Relaxed structures: YFe4Ni8

One point defect at a time was put into YFe4Ni8: Fe vacancy; Ni vacancy (14-fold site); Ni vacancy (10-fold site). The perfect cell has 26 atoms. Its lattice was held, and the atoms relaxed.

YFe4Ni8 (C2/m), spin-polarized, relaxed in r2SCAN:
{"group": "C2/m", "cell": {"a": 9.525, "b": 8.291, "c": 4.69, "beta": 119.5}, "sites": [["Fe", "4e", 0.25, 0.25, 0], ["Fe", "4f", 0.25, 0.25, 0.5], ["Ni", "4g", 0, 0.3542, 0], ["Ni", "4h", 0, 0.2265, 0.5], ["Ni", "4i", 0.1458, 0.5, 0.6455], ["Ni", "4i", 0.2265, 0, 0.7266], ["Y", "2a", 0, 0, 0]]}

YFe4Ni8 (started in C2/m), spin-polarized, relaxed in PBEsol (doubtful: it relaxed to a cell whose proportions differ from the given one's by over 8%):
{"group": "I4/mmm", "cell": {"a": 8.19, "c": 4.609}, "sites": [["Fe", "8f", 0.25, 0.25, 0.25], ["Ni", "8i", 0, 0.3533, 0], ["Ni", "8j", 0, 0.2237, 0.5], ["Y", "2a", 0, 0, 0]]}

A neutral Fe vacancy in YFe4Ni8 (C2/m), 26-atom cell, spin-polarized, relaxed in r2SCAN:
25
Lattice="4.1453 -4.1453 2.3452 4.1453 4.1453 -2.3452 4.1453 4.1453 7.0355" pbc="T T T"
Fe 6.17 2.068 -1.166
Fe 2.045 2.042 -1.062
Ni 5.333 -0.014 0.039
Y 8.278 -0.002 0.048
Ni 6.067 4.195 -0.046
Ni 4.084 2.194 0.06
Fe 6.218 2.073 1.173
Ni 4.109 -1.185 2.315
Ni 8.352 1.951 2.286
Y 4.158 4.147 2.298
Ni 7.102 4.159 2.306
Ni 6.369 -0.05 2.391
Ni 4.182 1.185 2.375
Fe 6.266 2.077 3.511
Fe 6.218 6.218 3.518
Ni 5.333 0.034 4.705
Ni 4.144 2.258 4.678
Ni 8.305 2.945 4.672
Ni 6.027 4.153 4.693
Ni 8.276 5.345 4.708
Fe 6.246 -2.042 5.753
Fe 6.218 2.073 5.863
Ni 6.409 -0.008 7.033
Ni 8.291 1.887 7.048
Ni 7.103 4.112 7.021

A neutral Fe vacancy in YFe4Ni8 (C2/m), 26-atom cell, spin-polarized, relaxed in PBEsol (doubtful: it relaxed to a cell whose proportions differ from the given one's by over 8%):
25
Lattice="4.0952 -4.0952 2.3045 4.0952 4.0952 -2.3045 4.0952 4.0952 6.9134" pbc="T T T"
Fe 6.087 2.046 -1.145
Fe 2.012 2.005 -1.037
Ni 5.281 -0.015 0.035
Y 8.168 -0.008 0.038
Ni 5.967 4.152 -0.05
Ni 4.032 2.205 0.069
Fe 6.143 2.048 1.152
Ni 8.253 1.89 2.236
Ni 4.053 -1.179 2.267
Ni 4.138 1.179 2.342
Y 4.118 4.103 2.267
Ni 7.004 4.111 2.269
Ni 6.319 -0.057 2.354
Fe 6.199 2.049 3.449
Fe 6.143 6.143 3.457
Ni 5.291 0.037 4.625
Ni 4.095 2.277 4.595
Ni 8.207 2.895 4.602
Ni 5.929 4.1 4.603
Ni 8.174 5.295 4.616
Fe 6.179 -2.005 5.646
Fe 6.143 2.048 5.761
Ni 6.357 -0.005 6.919
Ni 8.19 1.818 6.927
Ni 6.995 4.058 6.898

A neutral Ni vacancy (14-fold site) in YFe4Ni8 (C2/m), 26-atom cell, spin-polarized, relaxed in r2SCAN:
25
Lattice="4.1453 -4.1453 2.3452 4.1453 4.1453 -2.3452 4.1453 4.1453 7.0355" pbc="T T T"
Ni 5.214 0 0
Y 8.282 0 0
Ni 4.144 2.297 -0.003
Ni 6.035 4.14 0.047
Fe 2.086 -2.031 1.178
Fe 2.11 2.006 1.173
Fe 6.207 2.047 1.185
Ni 6.375 -0.039 2.343
Ni 8.307 1.862 2.342
Y 4.151 4.145 2.345
Ni 7.098 4.145 2.345
Ni 4.156 -1.216 2.379
Ni 4.156 1.187 2.384
Fe 2.087 2.083 3.528
Fe 6.232 2.063 3.507
Ni 6.035 4.151 4.644
Ni 5.358 0 4.69
Ni 4.161 2.283 4.694
Ni 8.302 2.958 4.652
Ni 8.302 5.361 4.656
Fe 6.255 2.139 5.862
Fe 10.353 2.099 5.851
Fe 6.231 6.177 5.858
Ni 6.375 0.039 7.038
Ni 8.289 1.848 7.038

A neutral Ni vacancy (14-fold site) in YFe4Ni8 (C2/m), 26-atom cell, spin-polarized, relaxed in PBEsol (doubtful: it relaxed to a cell whose proportions differ from the given one's by over 8%):
25
Lattice="4.0952 -4.0952 2.3045 4.0952 4.0952 -2.3045 4.0952 4.0952 6.9134" pbc="T T T"
Y 0.008 0 0
Ni 5.172 0 0
Ni 4.091 2.283 -0.005
Ni 5.931 4.092 0.024
Fe 2.054 -2.037 1.159
Fe 2.075 2.017 1.151
Fe 6.134 2.03 1.155
Ni 4.102 -1.216 2.327
Ni 6.341 -0.014 2.297
Ni 4.101 1.195 2.328
Ni 8.203 1.823 2.3
Y 4.101 4.095 2.304
Ni 7.002 4.095 2.304
Fe 6.155 2.042 3.452
Fe 2.059 2.053 3.462
Ni 5.307 0 4.609
Ni 4.108 2.272 4.614
Ni 8.196 2.9 4.586
Ni 5.931 4.098 4.585
Ni 8.197 5.312 4.586
Fe 6.17 2.079 5.763
Fe 10.229 2.065 5.758
Fe 6.149 6.132 5.754
Ni 6.341 0.014 6.921
Ni 8.186 1.812 6.919

A neutral Ni vacancy (10-fold site) in YFe4Ni8 (C2/m), 26-atom cell, spin-polarized, relaxed in r2SCAN:
25
Lattice="4.1453 -4.1453 2.3452 4.1453 4.1453 -2.3452 4.1453 4.1453 7.0355" pbc="T T T"
Ni 2.927 0.021 0.007
Y 8.301 0.012 0.026
Ni 4.161 2.16 0.006
Ni 5.996 4.145 0
Fe 2.081 -2.066 1.179
Fe 6.219 -1.982 1.184
Fe 6.226 1.984 1.183
Ni 4.133 1.196 2.336
Ni 8.307 1.985 2.339
Y 4.156 4.133 2.32
Ni 7.073 4.124 2.338
Ni 4.133 -1.196 2.355
Fe 6.226 -1.984 3.508
Fe 6.219 1.982 3.506
Fe 2.081 2.066 3.511
Fe 6.22 6.212 3.519
Ni 5.344 0.022 4.748
Ni 4.146 2.24 4.687
Ni 8.279 2.937 4.675
Ni 6.018 4.145 4.69
Ni 8.279 5.353 4.705
Fe 6.22 2.079 5.862
Ni 6.412 0 7.035
Ni 8.291 1.905 7.039
Ni 9.49 4.124 6.977

A neutral Ni vacancy (10-fold site) in YFe4Ni8 (C2/m), 26-atom cell, spin-polarized, relaxed in PBEsol (doubtful: it relaxed to a cell whose proportions differ from the given one's by over 8%):
25
Lattice="4.0952 -4.0952 2.3045 4.0952 4.0952 -2.3045 4.0952 4.0952 6.9134" pbc="T T T"
Ni 2.881 0.014 0.008
Y 8.191 0.008 0.038
Ni 4.111 2.178 0.007
Ni 5.921 4.095 0
Fe 2.059 -2.046 1.157
Fe 6.142 -1.976 1.169
Fe 6.149 1.966 1.168
Ni 4.092 -1.179 2.31
Ni 4.092 1.179 2.299
Ni 8.206 1.917 2.297
Y 4.096 4.087 2.266
Ni 6.976 4.081 2.297
Fe 6.149 -1.966 3.441
Fe 6.142 1.976 3.44
Fe 2.059 2.046 3.452
Fe 6.147 6.134 3.453
Ni 4.1 2.27 4.603
Ni 8.185 2.888 4.603
Ni 5.931 4.095 4.609
Ni 8.185 5.303 4.615
Ni 5.278 0.026 4.655
Fe 6.147 2.056 5.765
Ni 6.358 0 6.913
Ni 8.195 1.825 6.92
Ni 9.374 4.069 6.868
